Ni2Au4Cu3Sn3 (P3m1)

This crystal was modelled from Ni2Ag4Cu3Sn3 (P3m1; itself made from Cu3Sn by substitution) by replacing Ag by Au.

How was it computed?
The geometry is from r2SCAN (VASP, 500 eV cutoff) under symmetry constraints. Values from PBEsol (VASP) and the machine-learned potential PET-OMat-S follow a separate relaxation.

Computing times, on virtual CPUs of a shared Intel Xeon server
Method | k-points | One run
r2SCAN (VASP) | 8×8×3 | not given
r2SCAN (GPAW) | 8×8×3 | 14 min on 8 CPUs
PBEsol (VASP) | 8×8×3 | not given
LAK (VASP) | 8×8×3 | not given
PET-OMat-S | n/a | under 1 s on 1 CPU
One run is the wall time to compute the 12-atom cell from scratch, at fixed geometry with those k-points, plus any analysis of its bands, orbitals and charges, which differs between methods.

A machine-learned potential finds that this structure, once disturbed, distorts and gains at least 38 meV per atom. The properties listed below are for a state with no moment on Ni. The density of states is a broadened average over interpolated bands, and can be 20% or more from the value at the Fermi level itself.

Where are the atoms?
The crystal is trigonal, P3m1 (No. 156), with a = 4.208 Å, c = 13.199 Å. Its sites are Ni 1c (2/3, 1/3, 0.0606), 1c (2/3, 1/3, 0.8727); Cu 1a (0, 0, 0.4480), 1b (1/3, 2/3, 0.4736), 1b (1/3, 2/3, 0.9022); Au 1b (1/3, 2/3, 0.1346), 1a (0, 0, 0.2410), 1c (2/3, 1/3, 0.5611), 1a (0, 0, 0.7849); Sn 1a (0, 0, 0.9972), 1c (2/3, 1/3, 0.3444), 1b (1/3, 2/3, 0.6797).

What does the calculation predict?
Property | Method and value
Formation energy (eV/atom) | r2SCAN gives 0.053, PBEsol gives 0.001, PET-OMat-S gives 0.009
Volume per atom (Å³) | r2SCAN gives 16.87, PBEsol gives 16.31, PET-OMat-S gives 17.41
Density of states within 0.4 eV of E_F (states/eV per atom) | r2SCAN gives 0.43, PBEsol gives 0.44

It has no band gap in r2SCAN.

What is known of its stability?
At 0 K, PET-OMat-S finds almost no stiffness against one strain. In r2SCAN it is unstable against its elements.